Relaxed structures: ScInO3

Films of ScInO3 with (100) faces were cut to different thicknesses. Each has the bulk's composition, and bare surfaces. Indices refer to the conventional cell of the ordered crystal (C2/m). The in-plane lattice was held at the bulk's, and all atoms relaxed.

ScInO3 (C2/m), relaxed in PBE (Quantum ESPRESSO):
{"group": "C2/m", "cell": {"a": 11.964, "b": 3.242, "c": 6.93, "beta": 106.27}, "sites": [["In", "4i", 0.1463, 0.5, 0.3261], ["O", "4i", 0.0345, 0.5, 0.8022], ["O", "4i", 0.1563, 0, 0.5339], ["O", "4i", 0.2098, 0, 0.1407], ["Sc", "4i", 0.1372, 0, 0.8257]]}

The (100) surface of ScInO3 (C2/m), 5.8 Å film, relaxed in PBE (Quantum ESPRESSO):
10
Lattice="3.2424 0 0 0 6.9301 0 0 0 17.9624" pbc="T T F"
O 1.621 6.656 6.805
Sc 0 5.699 7.594
O 0 2.982 7.704
In 1.621 1.639 7.946
O 0 0.29 9.005
O 1.621 4.966 8.958
In 0 3.617 10.016
O 1.621 2.274 10.258
Sc 1.621 6.486 10.368
O 0 5.529 11.158

The (100) surface of ScInO3 (C2/m), 11.5 Å film, relaxed in PBE (Quantum ESPRESSO):
20
Lattice="3.2424 0 0 0 6.9301 0 0 0 23.7203" pbc="T T F"
O 1.621 6.388 6.808
O 0 3.01 7.583
Sc 0 5.529 7.648
In 1.621 1.588 7.785
O 0 0.271 8.828
O 1.621 4.957 9.361
O 1.621 2.104 9.998
In 0 3.495 10.055
Sc 1.621 6.924 10.379
O 0 6.743 11.578
O 0 3.768 12.142
Sc 1.621 3.587 13.341
In 0 0.086 13.665
O 1.621 1.477 13.723
O 1.621 5.553 14.359
O 0 3.309 14.892
In 1.621 1.992 15.935
O 0 0.571 16.137
Sc 0 4.982 16.073
O 1.621 4.123 16.912

The (100) surface of ScInO3 (C2/m), 17.3 Å film, relaxed in PBE (Quantum ESPRESSO):
30
Lattice="3.2424 0 0 0 6.9301 0 0 0 29.4783" pbc="T T F"
O 1.621 6.337 6.784
O 0 3.041 7.548
Sc 0 5.504 7.609
In 1.621 1.631 7.775
O 0 0.299 8.773
O 1.621 4.963 9.388
O 1.621 2.136 9.993
In 0 3.527 10.116
Sc 1.621 0.009 10.327
O 0 6.737 11.512
O 0 3.762 12.22
Sc 1.621 3.596 13.412
In 0 0.085 13.578
O 1.621 1.508 13.658
O 1.621 5.519 14.285
O 0 3.318 15.194
O 0 0.398 15.82
In 1.621 1.821 15.901
Sc 0 5.24 16.067
O 1.621 5.074 17.258
O 1.621 2.099 17.966
Sc 0 1.897 19.151
In 1.621 5.309 19.362
O 0 6.7 19.486
O 0 3.874 20.091
O 1.621 1.607 20.706
In 0 0.275 21.703
Sc 1.621 3.332 21.869
O 1.621 5.795 21.93
O 0 2.499 22.695
